Relaxed structures: InAuAs2

Biaxial strain was applied to InAuAs2 in the (001) plane. Positive strain is tensile. Indices refer to the conventional cell of the ordered crystal (C2/m). The atoms and the rest of the lattice relaxed, so that the only stress is the imposed one.

InAuAs2 (C2/m), -1.6% biaxial strain in the (001) plane, relaxed in r2SCAN (VASP):
{"group": "C2/m", "cell": {"a": 11.388, "b": 3.627, "c": 4.474, "beta": 106.66}, "sites": [["As", "4i", 0.231, 0, 0.1661], ["Au", "2a", 0, 0, 0], ["In", "2d", 0, 0.5, 0.5]]}

InAuAs2 (C2/m), -1.6% biaxial strain in the (001) plane, relaxed in PBEsol (GPAW):
{"group": "C2/m", "cell": {"a": 11.365, "b": 3.623, "c": 4.306, "beta": 106.36}, "sites": [["As", "4i", 0.2312, 0, 0.1761], ["Au", "2a", 0, 0, 0], ["In", "2d", 0, 0.5, 0.5]]}

InAuAs2 (C2/m), -0.8% biaxial strain in the (001) plane, relaxed in r2SCAN (VASP):
{"group": "C2/m", "cell": {"a": 11.481, "b": 3.656, "c": 4.427, "beta": 106.8}, "sites": [["As", "4i", 0.23, 0, 0.1658], ["Au", "2a", 0, 0, 0], ["In", "2d", 0, 0.5, 0.5]]}

InAuAs2 (C2/m), -0.8% biaxial strain in the (001) plane, relaxed in PBEsol (GPAW):
{"group": "C2/m", "cell": {"a": 11.457, "b": 3.653, "c": 4.275, "beta": 106.75}, "sites": [["As", "4i", 0.2306, 0, 0.1757], ["Au", "2a", 0, 0, 0], ["In", "2d", 0, 0.5, 0.5]]}

InAuAs2 (C2/m), +0.8% biaxial strain in the (001) plane, relaxed in r2SCAN (VASP):
{"group": "C2/m", "cell": {"a": 11.666, "b": 3.715, "c": 4.364, "beta": 107.43}, "sites": [["As", "4i", 0.2289, 0, 0.1652], ["Au", "2a", 0, 0, 0], ["In", "2d", 0, 0.5, 0.5]]}

InAuAs2 (C2/m), +0.8% biaxial strain in the (001) plane, relaxed in PBEsol (GPAW):
{"group": "C2/m", "cell": {"a": 11.642, "b": 3.712, "c": 4.214, "beta": 107.57}, "sites": [["As", "4i", 0.2297, 0, 0.1754], ["Au", "2a", 0, 0, 0], ["In", "2d", 0, 0.5, 0.5]]}

InAuAs2 (C2/m), +1.6% biaxial strain in the (001) plane, relaxed in r2SCAN (VASP):
{"group": "C2/m", "cell": {"a": 11.759, "b": 3.745, "c": 4.335, "beta": 107.76}, "sites": [["As", "4i", 0.2285, 0, 0.165], ["Au", "2a", 0, 0, 0], ["In", "2d", 0, 0.5, 0.5]]}

InAuAs2 (C2/m), +1.6% biaxial strain in the (001) plane, relaxed in PBEsol (GPAW):
{"group": "C2/m", "cell": {"a": 11.735, "b": 3.741, "c": 4.187, "beta": 107.98}, "sites": [["As", "4i", 0.2293, 0, 0.1752], ["Au", "2a", 0, 0, 0], ["In", "2d", 0, 0.5, 0.5]]}

InAuAs2 (C2/m), +1.6% biaxial strain in the (001) plane, other dimensions held, relaxed in r2SCAN (VASP):
{"group": "C2/m", "cell": {"a": 11.758, "b": 3.745, "c": 4.399, "beta": 107.35}, "sites": [["As", "4i", 0.2281, 0, 0.1622], ["Au", "2a", 0, 0, 0], ["In", "2d", 0, 0.5, 0.5]]}

InAuAs2 (C2/m), +1.6% biaxial strain in the (001) plane, other dimensions held, relaxed in PBEsol (GPAW):
{"group": "C2/m", "cell": {"a": 11.735, "b": 3.741, "c": 4.25, "beta": 107.43}, "sites": [["As", "4i", 0.2288, 0, 0.172], ["Au", "2a", 0, 0, 0], ["In", "2d", 0, 0.5, 0.5]]}
